Y4Li4Se3STe4 (Pm)

Y4Li4Se3STe4 was built from YAgSeTe (R-3m) by replacing 25% of the Se by S in an ordered pattern, then replacing Ag by Li.

Method
HSE06: hybrid DFT, gave the structure
r2SCAN: meta-GGA DFT, relaxed for itself
r2SCAN+SOC: meta-GGA DFT, at the HSE06 geometry

Computing times, on virtual CPUs of a shared AMD EPYC server
Method | k-points | One run
HSE06 | 6×4×2 | 2.2 min on 4 CPUs
r2SCAN | 6×4×2 | 74 s on 2 CPUs
r2SCAN+SOC | 6×4×2 | 92 s on 6 CPUs
DD-PBE0 | 3×2×1 | 80 s on 1 CPU
One run is the wall time to compute the 16-atom cell from scratch, at fixed geometry with those k-points, plus any analysis of its bands, orbitals and charges, which differs between methods. One run of DD-PBE0 leaves out the run for its permittivity.

The formation energy's elemental references include the S8 molecule.

Structure
The crystal is monoclinic (Pm). Its primitive cell in extended XYZ format, in Å:
16
Lattice="0 -4.5769 0 -1.7522 0 -7.7591 11.7842 0 0.0733" pbc="T T T"
S -0.124 0 -5.412
Se 0.758 -2.288 -1.519
Se 9.31 -2.288 -6.164
Se 10.178 0 -2.294
Y 9.636 -2.288 -0.808
Y 8.808 0 -4.688
Y 1.23 0 -3.076
Y 0.378 -2.288 -6.807
Li 3.499 0 -6.246
Li 4.341 -2.288 -2.307
Li 5.673 -2.288 -5.339
Li 6.516 0 -1.464
Te 6.241 0 -6.834
Te 7.103 -2.288 -2.955
Te 2.922 -2.288 -4.741
Te 3.789 0 -0.831

Li has 4 Te at 2.76 to 2.84 Å.

Properties
Property | HSE06 | r2SCAN | r2SCAN+SOC
Band gap (eV) | 2.56 | 2.21 | 2.10
Formation energy (eV/atom) | −1.677 | −1.707 | n/a
Volume per atom (Å³) | 26.12 | 26.36 | n/a
Harmonic-mean hole mass (m_e) | 0.51 | 0.55 | 0.51

In HSE06 the gap is nearly direct.

Stability
At 0 K, PBEsol in a DFT program finds no imaginary vibration at the zone centre.